Relaxed structures: CuInSe2

Films of CuInSe2 with (110) faces were cut to different thicknesses. Each has the bulk's composition, and bare surfaces. The in-plane lattice was held at the bulk's, and all atoms relaxed.

The (110) surface of CuInSe2 (I-42d), 4.1 Å film, relaxed in r2SCAN (VASP):
8
Lattice="7.1353 0.0023 0 -2.4169 6.7135 0 0 0 15.3135" pbc="T T F"
Se 3.976 2.576 6.301
Se -1.217 5.614 6.64
In 3.178 0.385 7.297
Cu 5.888 3.178 7.485
Cu 2.321 3.177 7.829
In 6.746 0.386 8.017
Se 2.35 5.615 8.673
Se 0.408 2.575 9.012

The (110) surface of CuInSe2 (I-42d), 6.1 Å film, relaxed in r2SCAN (VASP):
12
Lattice="7.1353 0.0023 0 -2.4169 6.7135 0 0 0 17.3525" pbc="T T F"
Se 3.649 2.657 6.408
Se -1.247 5.778 6.515
In 3.329 0.292 7.229
Cu 5.668 3.491 7.237
Se 0.296 2.579 8.557
Cu 3.001 2.907 8.676
In -2.409 6.708 8.676
Se 2.393 5.564 8.795
Cu 3.356 0.2 10.116
In 5.573 3.485 10.123
Se -1.141 5.93 10.837
Se 3.456 2.382 10.944

The (110) surface of CuInSe2 (I-42d), 8.2 Å film, relaxed in r2SCAN (VASP):
16
Lattice="7.1353 0.0023 0 -2.4169 6.7135 0 0 0 19.3914" pbc="T T F"
Se 3.652 2.669 6.353
Se -1.232 5.779 6.513
In 3.338 0.332 7.198
Cu 5.638 3.522 7.199
Cu 2.592 3.108 8.446
Se 0.159 2.549 8.568
In 4.741 6.646 8.672
Se 2.345 5.615 8.837
Se 3.553 2.258 10.555
In 5.949 3.289 10.719
Se -1.05 5.906 10.823
Cu 1.384 6.465 10.946
Cu 6.846 0.165 12.192
In 2.129 3.689 12.193
Se -0.023 2.422 12.879
Se 2.444 6.026 13.039
